Relaxed structures: Sn3S2Se4

Sheets with different numbers of layers were taken from layered Sn3S2Se4, stacked as in the bulk. Each sheet stands free in vacuum, and its atoms and in-plane lattice relaxed.

Sn3S2Se4 (Cm), relaxed in LDA (CP2K):
{"group": "Cm", "cell": {"a": 13.314, "b": 3.753, "c": 8.725, "beta": 102.77}, "sites": [["S", "2a", 0.1969, 0, 0.1397], ["S", "2a", 0.3606, 0.5, 0.4697], ["Se", "2a", 0.0369, 0.5, 0.7968], ["Se", "2a", 0.1327, 0, 0.5308], ["Se", "2a", 0.3006, 0.5, 0.8671], ["Se", "2a", 0.4672, 0, 0.2006], ["Sn", "2a", 0.0026, 0, 0.0009], ["Sn", "2a", 0.1691, 0.5, 0.3306], ["Sn", "2a", 0.3333, 0, 0.6638]]}

A sheet of Sn3S2Se4 (Cm), 1 layer, relaxed in PBE+D3(BJ) (GPAW):
9
Lattice="9.9543 -0.0011 0 -0.7125 3.6994 0 0 0 16.2122" pbc="T T F"
Se 8.532 1.643 6.472
S 2.161 0.416 6.66
S 4.943 2.87 6.652
Sn 0.018 0.004 8.091
Sn 6.379 1.229 8.097
Sn 2.846 2.467 8.12
Se 4.271 0.822 9.734
Se 0.702 2.054 9.716
Se 7.115 3.289 9.696

A sheet of Sn3S2Se4 (Cm), 1 layer, relaxed in LDA (CP2K):
9
Lattice="9.835 -0.0015 0 -0.7041 3.6557 0 0 0 16.2122" pbc="T T F"
Se 8.431 1.624 6.5
S 2.136 0.411 6.679
S 4.882 2.836 6.671
Sn 0.017 0.003 8.093
Sn 6.304 1.214 8.099
Sn 2.812 2.437 8.126
Se 4.22 0.813 9.709
Se 0.693 2.029 9.691
Se 7.029 3.249 9.671

A sheet of Sn3S2Se4 (Cm), 2 layers, relaxed in PBE+D3(BJ) (GPAW):
18
Lattice="9.9685 -0.0011 0 -0.7135 3.7046 0 0 0 22.1582" pbc="T T F"
Se 8.537 1.644 6.47
S 2.157 0.415 6.634
S 4.958 2.876 6.649
Sn 0.02 0.004 8.082
Sn 6.388 1.23 8.101
Sn 2.842 2.468 8.089
Se 4.257 0.82 9.708
Se 0.708 2.057 9.699
Se 7.133 3.295 9.693
Se 4.999 2.884 12.446
S 2.116 0.408 12.605
S 8.578 1.652 12.614
Sn 0.015 0.003 14.064
Sn 6.437 1.24 14.064
Sn 2.838 2.468 14.056
Se 4.282 0.825 15.659
Se 0.724 2.061 15.679
Se 7.133 3.295 15.676

A sheet of Sn3S2Se4 (Cm), 2 layers, relaxed in LDA (CP2K):
18
Lattice="9.8805 -0.0013 0 -0.7073 3.6722 0 0 0 22.1582" pbc="T T F"
Se 8.462 1.63 6.595
S 2.139 0.412 6.746
S 4.917 2.851 6.767
Sn 0.021 0.004 8.176
Sn 6.334 1.22 8.202
Sn 2.817 2.447 8.184
Se 4.217 0.812 9.776
Se 0.703 2.04 9.766
Se 7.075 3.267 9.765
Se 4.954 2.858 12.381
S 2.094 0.403 12.527
S 8.501 1.637 12.537
Sn 0.014 0.003 13.975
Sn 6.378 1.228 13.974
Sn 2.812 2.446 13.966
Se 4.241 0.817 15.539
Se 0.717 2.042 15.557
Se 7.069 3.266 15.555
